Relaxed structures: PdAuAg2

One point defect at a time was put into PdAuAg2: Ag vacancy (next to 6 Ag, 2 Au and 4 Pd); Ag vacancy (next to 6 Ag, 4 Au and 2 Pd). The perfect cell has 32 atoms. Its lattice was held, and the atoms relaxed.

A neutral Ag vacancy (next to 6 Ag, 2 Au and 4 Pd) in PdAuAg2 (Pmm2), 32-atom cell, relaxed in PBEsol (VASP):
{"group": "Imm2", "cell": {"a": 9.363, "b": 11.33, "c": 9.72}, "sites": [["Ag", "2a", 0, 0, 0.3319], ["Ag", "2b", 0, 0.5, 0.3319], ["Ag", "2b", 0, 0.5, 0.8315], ["Ag", "4d", 0, 0.1221, 0.591], ["Ag", "4d", 0, 0.1227, 0.0804], ["Ag", "4d", 0, 0.2464, 0.832], ["Ag", "4d", 0, 0.2489, 0.3316], ["Ag", "4d", 0, 0.374, 0.5847], ["Ag", "4d", 0, 0.3743, 0.0843], ["Au", "4c", 0.248, 0, 0.9978], ["Au", "4c", 0.2492, 0, 0.5008], ["Au", "8e", 0.25, 0.25, 0.4997], ["Pd", "8e", 0.2499, 0.1243, 0.7511], ["Pd", "8e", 0.25, 0.1252, 0.2497]]}

A neutral Ag vacancy (next to 6 Ag, 4 Au and 2 Pd) in PdAuAg2 (Pmm2), 32-atom cell, relaxed in PBEsol (VASP):
{"group": "Imm2", "cell": {"a": 9.363, "b": 11.33, "c": 9.72}, "sites": [["Ag", "2a", 0, 0, 0.0838], ["Ag", "2a", 0, 0, 0.5842], ["Ag", "2b", 0, 0.5, 0.0833], ["Ag", "4d", 0, 0.1258, 0.3314], ["Ag", "4d", 0, 0.1262, 0.8307], ["Ag", "4d", 0, 0.2509, 0.0839], ["Ag", "4d", 0, 0.2541, 0.5834], ["Ag", "4d", 0, 0.3772, 0.3347], ["Ag", "4d", 0, 0.3781, 0.8248], ["Au", "8e", 0.2474, 0.3768, 0.5022], ["Au", "8e", 0.2498, 0.3744, 0.0003], ["Pd", "4c", 0.2497, 0.5, 0.252], ["Pd", "4c", 0.2498, 0, 0.2509], ["Pd", "8e", 0.25, 0.2501, 0.2513]]}
